Orthorhombic Hf2Nb2C3N from first principles

Hf2Nb2C3N was built from Hf2Ta2C3N (Pmmm; itself made from HfC by substitution) by replacing Ta by Nb.

How was it computed?
Structure relaxed by r2SCAN in our DFT code. Relaxed separately: PBEsol (our DFT code), the machine-learned potential PET-OMat-S and BEEF-vdW (VASP).

Computing times, on virtual CPUs of a shared Intel Xeon server
Method | k-points | One run
r2SCAN (our DFT code) | 12×9×6 | 2.6 min on 1 CPU
r2SCAN (VASP) | 12×9×6 | not given
PBEsol (our DFT code) | 12×9×6 | 97 s on 1 CPU
BEEF-vdW (VASP) | 12×9×6 | not given
r2SCAN+SOC (our DFT code) | 12×9×6 | 3.3 min on 2 CPUs
HSE06 (our DFT code) | 10×7×5 | 1.9 min on 4 CPUs
PET-OMat-S | n/a | under 1 s on 1 CPU
PBEsol+DMFT (w2dynamics) | 12×8×6 | not given
One run is the wall time to compute the 8-atom cell from scratch, at fixed geometry with those k-points, plus any analysis of its bands, orbitals and charges, which differs between methods. DMFT's k-points and times are for primitive cells, which can have fewer atoms, and one run covers its bands and all the iterations of its loop.

The formation energy's elemental references include diamond-cubic C. BEEF-vdW is a GGA with nonlocal correlation for dispersion forces, fitted with surface chemistry in mind. The density of states is a broadened average over interpolated bands, and can be 20% or more from the value at the Fermi level itself.

What does the calculation predict?
Property | r2SCAN | PBEsol | PET-OMat-S | BEEF-vdW
Formation energy (eV/atom) | −1.099 | −1.020 | −0.951 | −0.958
Volume per atom (Å³) | 11.71 | 11.47 | 11.86 | 11.78
Bulk modulus (GPa) | n/a | 281 | 260 | n/a
Density of states at E_F (states/eV per atom) | 0.22 | 0.24 | n/a | 0.24
Shear modulus (GPa) | n/a | 199 | 179 | n/a
Debye temperature from elasticity (K) | n/a | 629 | 599 | n/a
Highest phonon at Γ (cm⁻¹) | n/a | 698 | 665 | n/a

It has no band gap in r2SCAN, and the states at the Fermi level are mainly Nb d and Hf d. It has none in HSE06 either. Dynamical mean-field theory (PBEsol+DMFT in w2dynamics; U = 3.1 eV and J = 0.48 eV on Nb d; a static U of 6 eV on N p) describes the paramagnet at 600 K. Such results depend on U and J, and some true Mott insulators stay metals. The paramagnet is a Fermi liquid. It has a mass enhancement of 1.0 and no large unscreened d moment.

What is known of its stability?
At 0 K, PET-OMat-S finds no imaginary vibration in a supercell of 32 atoms.

Where are the atoms?
The crystal is orthorhombic (Pmmm). Its primitive cell in extended XYZ format, in Å:
8
Lattice="3.2268 0 0 0 4.4952 0 0 0 6.458" pbc="T T T"
C 0 2.248 3.229
C 1.613 0 4.865
C 1.613 0 1.593
N 0 2.248 0
Hf 0 0 0
Hf 0 0 3.229
Nb 1.613 2.248 1.724
Nb 1.613 2.248 4.734